Relaxed structures: BaTiO3

In BaTiO3, one O atom in 21 was replaced by H or Br. All runs used one cell of 35 atoms, in which the atoms and the lattice relaxed.

H substituting for O in BaTiO3 (R3m), 1 in 21, relaxed in r2SCAN:
35
Lattice="0.032 -0.0177 -6.9346 8.4909 1.6091 2.2765 -2.8195 -8.1403 2.3038" pbc="T T T"
Ba 0.034 -0.024 -6.873
O -1.387 -5.713 -4.588
Ba 0.032 -3.262 -4.593
O 2.852 -3.257 -4.591
H 1.446 -0.834 -4.585
O 4.259 -0.836 -4.589
Ti 5.678 -0.02 -3.459
Ti 2.802 -4.877 -3.396
Ba 0.026 -6.539 -2.285
O 2.865 -6.536 -2.293
O -1.379 -4.078 -2.266
O 1.454 -4.093 -2.281
O 4.283 -4.098 -2.292
O 5.693 -1.67 -2.292
O 0.034 -1.632 -2.292
Ba 2.846 -1.638 -2.307
O 4.268 0.794 -2.271
O 7.126 0.783 -2.298
Ti 5.735 -3.311 -1.222
Ti -0.031 -3.257 -1.119
O -1.388 -7.356 0.013
O 0.018 -4.899 0.037
Ba 2.835 -4.906 0.015
O 5.709 -4.95 0.009
O 4.259 -2.465 0.023
Ba 5.668 -0.017 0.015
O 1.433 -2.428 0.065
O 2.823 -0.023 0.063
Ti 2.94 -1.707 1.072
Ti 0.044 -6.521 1.161
Ti 5.571 -6.464 1.249
O 1.422 -5.705 2.341
O 4.268 -5.715 2.321
Ba 5.682 -3.268 2.318
O 7.08 -0.832 2.307

H substituting for O in BaTiO3 (R3m), 1 in 21, relaxed in PBEsol:
35
Lattice="0.0272 -0.0148 -6.8878 8.4333 1.6018 2.2661 -2.8019 -8.0899 2.2897" pbc="T T T"
Ba 0.029 -0.022 -6.825
O -1.379 -5.679 -4.564
Ba 0.028 -3.243 -4.558
O 2.819 -3.224 -4.56
H 1.428 -0.824 -4.556
O 4.214 -0.827 -4.56
Ti 2.792 -4.851 -3.366
Ti 5.645 -0.024 -3.422
Ba 0.026 -6.496 -2.263
O 2.839 -6.486 -2.277
O -1.38 -4.054 -2.258
O 1.433 -4.059 -2.256
O 4.244 -4.068 -2.277
O 0.032 -1.616 -2.285
Ba 2.827 -1.626 -2.286
O 5.649 -1.648 -2.279
O 4.239 0.791 -2.252
O 7.076 0.782 -2.285
Ti 5.695 -3.287 -1.189
Ti -0.016 -3.243 -1.105
O -1.383 -7.312 0.004
O 0.013 -4.861 0.033
Ba 2.814 -4.876 0.02
O 5.669 -4.911 0.005
O 4.232 -2.452 0.02
Ba 5.631 -0.016 0.022
O 1.41 -2.411 0.063
O 2.797 -0.017 0.062
Ti 2.919 -1.696 1.082
Ti 0.042 -6.482 1.171
Ti 5.541 -6.426 1.251
O 1.407 -5.669 2.325
O 4.228 -5.669 2.313
Ba 5.646 -3.245 2.313
O 7.023 -0.822 2.296

H substituting for O in BaTiO3 (R3m), 1 in 21, relaxed in r2SCAN+rVV10:
35
Lattice="0.0284 -0.0163 -6.913 8.4647 1.6065 2.2733 -2.8117 -8.1169 2.2968" pbc="T T T"
Ba 0.031 -0.024 -6.851
O -1.385 -5.696 -4.577
Ba 0.03 -3.254 -4.575
O 2.835 -3.239 -4.58
H 1.434 -0.828 -4.572
O 4.235 -0.833 -4.578
Ti 2.801 -4.867 -3.378
Ti 5.665 -0.026 -3.437
Ba 0.026 -6.519 -2.273
O 2.851 -6.511 -2.287
O -1.382 -4.067 -2.265
O 1.442 -4.077 -2.271
O 4.262 -4.083 -2.287
O 5.671 -1.656 -2.287
O 0.031 -1.621 -2.291
Ba 2.837 -1.633 -2.294
O 4.252 0.793 -2.262
O 7.1 0.783 -2.292
Ti 5.718 -3.3 -1.2
Ti -0.02 -3.253 -1.109
O -1.391 -7.335 0.006
O 0.015 -4.879 0.033
Ba 2.827 -4.893 0.019
O 5.688 -4.927 0.006
O 4.246 -2.458 0.021
Ba 5.652 -0.017 0.02
O 1.421 -2.421 0.061
O 2.811 -0.018 0.061
Ti 2.932 -1.703 1.081
Ti 0.046 -6.503 1.172
Ti 5.56 -6.447 1.255
O 1.412 -5.689 2.331
O 4.248 -5.692 2.318
Ba 5.666 -3.257 2.318
O 7.053 -0.827 2.304

H substituting for O in BaTiO3 (R3m), 1 in 21, relaxed in HSE06:
35
Lattice="0.037 -0.0212 -6.907 8.4573 1.5992 2.262 -2.8068 -8.1028 2.2925" pbc="T T T"
Ba 0.043 -0.029 -6.841
O -1.382 -5.685 -4.567
Ba 0.041 -3.25 -4.573
O 2.844 -3.242 -4.582
H 1.441 -0.831 -4.569
O 4.247 -0.835 -4.578
Ti 2.798 -4.862 -3.374
Ti 5.669 -0.031 -3.444
Ba 0.031 -6.517 -2.278
O 2.859 -6.508 -2.291
O -1.374 -4.061 -2.261
O 1.454 -4.08 -2.279
O 4.266 -4.083 -2.292
O 5.673 -1.66 -2.293
O 0.034 -1.625 -2.287
Ba 2.838 -1.634 -2.304
O 7.096 0.775 -2.298
Ti 5.728 -3.308 -1.219
Ti -0.027 -3.246 -1.108
O -1.386 -7.323 0.005
O 1.44 -7.312 0.031
O 0.018 -4.874 0.031
Ba 2.829 -4.888 0.012
O 5.687 -4.924 -0.003
O 4.239 -2.452 0.019
Ba 5.65 -0.021 0.012
O 1.426 -2.419 0.057
O 2.81 -0.018 0.055
Ti 2.937 -1.708 1.067
Ti 0.06 -6.501 1.157
Ti 5.553 -6.437 1.247
O 1.413 -5.682 2.323
O 4.255 -5.693 2.302
Ba 5.664 -3.257 2.307
O 7.053 -0.831 2.293

Br substituting for O in BaTiO3 (R3m), 1 in 21, relaxed in r2SCAN:
35
Lattice="0.1603 0.0348 -7.0865 8.5802 1.5241 2.159 -2.8062 -8.3402 2.4686" pbc="T T T"
O 4.573 -0.993 -4.807
Ba 0.081 -3.508 -4.699
Br 1.535 -0.874 -4.676
O -1.324 -5.843 -4.483
Ti 5.951 -0.033 -3.764
Ti 2.981 -4.874 -3.601
Ba 5.852 -6.645 -2.502
O 4.417 -4.274 -2.373
O 1.567 -4.16 -2.399
O 5.883 -1.847 -2.365
O 7.14 0.776 -2.369
O 3.037 -6.834 -2.282
Ba 0.25 -6.539 -2.346
Ba 3.124 -1.77 -2.324
O -1.297 -4.183 -2.215
O 0 -1.685 -2.178
Ti 5.934 -3.398 -1.317
Ti 0.109 -3.186 -1.193
Ba 2.896 -5.064 -0.071
O 4.458 -2.632 -0.06
Ba 5.785 -0.054 -0.132
O 1.431 -7.566 0.046
O 1.608 -2.639 -0.044
O 2.999 -0.2 -0.035
O 0.064 -5.136 0.142
O 5.723 -5.115 0.086
O -1.46 -7.488 0.232
Ti 3.161 -1.781 0.906
Ti 0.142 -6.728 1.099
Ti 5.556 -6.507 1.248
O 2.932 -3.494 2.347
Ba 5.851 -3.388 2.297
O 7.227 -0.92 2.333
O 1.45 -5.94 2.424
O 4.261 -5.91 2.402

Br substituting for O in BaTiO3 (R3m), 1 in 21, relaxed in PBEsol:
35
Lattice="0.1364 -0.065 -6.9978 8.5779 1.5384 2.1824 -2.8104 -8.1301 2.3117" pbc="T T T"
O 4.531 -0.987 -4.766
Ba 0.053 -3.504 -4.694
Br 1.521 -0.914 -4.628
O -1.338 -5.793 -4.536
Ti 5.929 -0.129 -3.65
Ti 2.946 -4.882 -3.559
Ba 5.8 -6.566 -2.531
O 3.001 -6.628 -2.377
Ba 0.242 -6.452 -2.369
O 4.408 -4.185 -2.399
O 1.541 -4.078 -2.412
O 5.858 -1.761 -2.395
O -1.311 -4.108 -2.286
Ba 3.124 -1.765 -2.302
O 7.131 0.758 -2.336
O -0.041 -1.619 -2.198
Ti 5.924 -3.413 -1.292
Ti 0.114 -3.201 -1.195
O 1.425 -7.382 -0.052
Ba 2.879 -4.98 -0.097
O 4.45 -2.557 -0.085
O 1.59 -2.545 -0.09
O 2.975 -0.13 -0.059
Ba 5.771 -0.078 -0.093
O 5.73 -4.965 -0.008
O 0.055 -4.938 0.018
O -1.461 -7.305 0.098
Ti 3.157 -1.791 0.932
Ti 0.119 -6.624 1.048
Ti 5.542 -6.416 1.208
O 2.953 -3.345 2.241
O 1.445 -5.739 2.308
O 4.249 -5.736 2.295
Ba 5.846 -3.3 2.255
O 7.201 -0.848 2.309

Br substituting for O in BaTiO3 (R3m), 1 in 21, relaxed in HSE06:
35
Lattice="0.1718 0.0837 -7.0845 8.532 1.5051 2.1327 -2.7862 -8.3899 2.5302" pbc="T T T"
O 4.579 -0.985 -4.803
Ba 0.096 -3.493 -4.661
Br 1.538 -0.847 -4.669
O -1.309 -5.83 -4.423
Ti 5.939 -0.013 -3.798
Ti 2.98 -4.847 -3.585
Ba 5.844 -6.637 -2.468
O 4.396 -4.285 -2.36
O 1.58 -4.18 -2.384
O 7.106 0.784 -2.375
Ba 0.257 -6.538 -2.32
O 5.863 -1.863 -2.346
Ba 3.11 -1.765 -2.318
O 3.042 -6.888 -2.226
O -1.281 -4.184 -2.176
O 0.016 -1.696 -2.152
Ti 5.908 -3.377 -1.305
Ti 0.105 -3.167 -1.166
Ba 5.754 -0.045 -0.152
Ba 2.887 -5.078 -0.062
O 4.445 -2.655 -0.055
O 1.618 -2.66 -0.031
O 2.993 -0.229 -0.028
O 1.413 -7.599 0.103
O 5.685 -5.16 0.131
O 0.068 -5.18 0.19
O -1.457 -7.517 0.296
Ti 3.143 -1.788 0.893
Ti 0.152 -6.746 1.128
Ti 5.523 -6.532 1.271
Ba 5.824 -3.414 2.302
O 7.205 -0.954 2.332
O 4.24 -5.967 2.438
O 2.907 -3.543 2.376
O 1.438 -5.993 2.461
